Crystal record: Zr3GeO8 (Cm)

This crystal was built from Ti3GeO8 (Cm; itself made from TiO2 by substitution) by replacing Ti by Zr.

The geometry is from PBEsol (VASP, 520 eV cutoff) under symmetry constraints. Single-point runs followed with the hybrid HSEsol (VASP) and mBJ (VASP). Values from the machine-learned potential SevenNet-0 follow a separate relaxation.

Computing times, on virtual CPUs of a shared server
Method | k-points | One run
PBEsol (VASP) | 7×7×4 | 4.2 min on 2 CPUs
mBJ (VASP) | 7×7×4 | 5.2 min on 6 CPUs
HSEsol (VASP) | 4×4×2 | 11 min on 16 CPUs
SevenNet-0 | n/a | under 1 s on 1 CPU
One run is the wall time to compute the 12-atom cell from scratch, at fixed geometry with those k-points, plus any analysis of its bands, orbitals and charges, which differs between methods.

The crystal is monoclinic (Cm). Its primitive cell in POSCAR format:
Zr3GeO8
1.0
1.9814 -1.9668 5.2246
1.9814 1.9668 5.2246
-7.7951 0 -0.0303
O Zr Ge
8 3 1
Direct
0.0547 0.0547 0.7712
0.805 0.805 0.9158
0.459 0.459 0.9639
0.2078 0.2078 0.5948
0.057 0.057 0.2818
0.783 0.783 0.3939
0.4264 0.4264 0.4643
0.2122 0.2122 0.1185
0.0079 0.0079 0.0021
0.2561 0.2561 0.8759
0.9882 0.9882 0.4919
0.2428 0.2428 0.3758

Zr has 6 O at 2.03 to 2.29 Å; Ge has 6 O at 1.88 to 2.01 Å.

Band gap (eV): PBEsol gives 3.60, HSEsol gives 5.30, mBJ gives 4.71
Formation energy (eV/atom): PBEsol gives −3.023, SevenNet-0 gives −2.872
Volume per atom (Å³): PBEsol gives 13.33, SevenNet-0 gives 13.96
Harmonic-mean electron mass (m_e): mBJ gives 1.108

In PBEsol the gap is indirect; the valence edge is mainly O p.

At 0 K, SevenNet-0 finds it unstable, with imaginary vibration at the zone centre (down to 85i cm⁻¹).